Relaxed structures: Pd2Si

The amount of Ge in Pd2Si was varied, by putting it in place of one Si atom (site 1 of 2) in cells of 54, 27 and 18 atoms. In each cell the atoms and the lattice relaxed.

Ge substituting for Si (site 1 of 2) in Pd2Si (P-62m), 5.56% Ge, relaxed in PBEsol:
{"group": "R3", "cell": {"a": 11.205, "c": 20.734}, "sites": [["Ge", "3a", 0, 0, 0.0001], ["Pd", "9b", 0.0844, 0.5068, 0.6666], ["Pd", "9b", 0.0862, 0.2426, 0.6664], ["Pd", "9b", 0.0868, 0.2434, 0.8348], ["Pd", "9b", 0.0874, 0.244, 0.4997], ["Pd", "9b", 0.0876, 0.244, 0.1655], ["Pd", "9b", 0.0881, 0.5107, 0.0003], ["Pd", "9b", 0.1953, 0.7389, 0.7504], ["Pd", "9b", 0.1957, 0.7386, 0.5832], ["Pd", "9b", 0.1995, 0.1292, 0.2496], ["Pd", "9b", 0.2001, 0.7375, 0.2494], ["Pd", "9b", 0.2016, 0.1316, 0.7506], ["Pd", "9b", 0.2017, 0.1307, 0.4167], ["Si", "3a", 0, 0, 0.1651], ["Si", "3a", 0, 0, 0.3338], ["Si", "3a", 0, 0, 0.4995], ["Si", "3a", 0, 0, 0.6665], ["Si", "3a", 0, 0, 0.8357], ["Si", "9b", 0, 0.6667, 0.8334], ["Si", "9b", 0.0001, 0.3354, 0.9165], ["Si", "9b", 0.0003, 0.6668, 0.3334], ["Si", "9b", 0.002, 0.3349, 0.4168]]}

Ge substituting for Si (site 1 of 2) in Pd2Si (P-62m), 11.1% Ge, relaxed in PBEsol:
{"group": "R3", "cell": {"a": 11.223, "c": 10.368}, "sites": [["Ge", "3a", 0, 0, 0.9999], ["Pd", "9b", 0.0694, 0.8707, 0.5002], ["Pd", "9b", 0.0718, 0.8633, 0.8331], ["Pd", "9b", 0.0719, 0.8607, 0.1662], ["Pd", "9b", 0.1734, 0.4185, 0.6655], ["Pd", "9b", 0.177, 0.4246, 0.9973], ["Pd", "9b", 0.1773, 0.4228, 0.3365], ["Si", "3a", 0, 0, 0.3312], ["Si", "3a", 0, 0, 0.6725], ["Si", "9b", 0.0001, 0.6664, 0.0002], ["Si", "9b", 0.0035, 0.3352, 0.1664]]}

Ge substituting for Si (site 1 of 2) in Pd2Si (P-62m), 16.7% Ge, relaxed in PBEsol:
{"group": "P-6", "cell": {"a": 6.505, "c": 6.884}, "sites": [["Ge", "1e", "2/3", "1/3", 0], ["Pd", "3j", 0.0005, 0.2614, 0], ["Pd", "3k", 0.269, 0.0082, 0.5], ["Pd", "6l", 0.0156, 0.6141, 0.2535], ["Si", "1c", "1/3", "2/3", 0], ["Si", "1d", "1/3", "2/3", 0.5], ["Si", "1f", "2/3", "1/3", 0.5], ["Si", "2g", 0, 0, 0.2513]]}
